Hexagonal HfZr5O6 from first principles

This crystal was built from ZrO (P-62m) by replacing 16.7% of the Zr by Hf in an ordered pattern.

Structure relaxed by r2SCAN in our DFT code. Relaxed separately: PBEsol (our DFT code) and the machine-learned potential MACE-MPA-0.

Computing times, on virtual CPUs of a shared AMD EPYC server
Method | k-points | One run
r2SCAN (our DFT code) | 7×7×5 | 63 s on 1 CPU
r2SCAN (VASP) | 7×7×5 | not given
PBEsol (our DFT code) | 7×7×5 | 26 s on 1 CPU
SCAN+rVV10 (VASP) | 7×7×5 | not given
SCAN (VASP) | 7×7×5 | not given
HSE06 (our DFT code) | 7×7×5 | 62 s on 6 CPUs
MACE-MPA-0 | n/a | under 1 s on 1 CPU
One run is the wall time to compute the 12-atom cell from scratch, at fixed geometry with those k-points, plus any analysis of its bands, orbitals and charges, which differs between methods.

Property | r2SCAN | PBEsol | MACE-MPA-0
Formation energy (eV/atom) | −2.899 | −2.778 | −2.445
Volume per atom (Å³) | 12.82 | 12.55 | 13.17
Bulk modulus (GPa) | n/a | 216 | n/a
Shear modulus (GPa) | n/a | 127 | n/a
Debye temperature from elasticity (K) | n/a | 565 | n/a

It has no band gap in r2SCAN.

At 0 K, PBEsol finds no imaginary vibration at the zone centre, though MACE-MPA-0 finds a vibration that is very soft or unstable. Its r2SCAN energy of mixing from ZrO and HfO in the P-62m structure is −7 meV/atom.

The crystal is hexagonal (P-62m). Its primitive cell in POSCAR format:
HfZr5O6
1.0
5.2771 0 0
-2.6385 4.5701 0
0 0 6.3803
O Hf Zr
6 1 5
Direct
0.4002 0 0
0.4056 0 0.5
0.5998 0.5998 0
0.5944 0.5944 0.5
0 0.4002 0
0 0.4056 0.5
0 0 0
0 0 0.5
0.3333 0.6667 0.2506
0.3333 0.6667 0.7494
0.6667 0.3333 0.2506
0.6667 0.3333 0.7494

Hf has 3 O at 2.11 Å.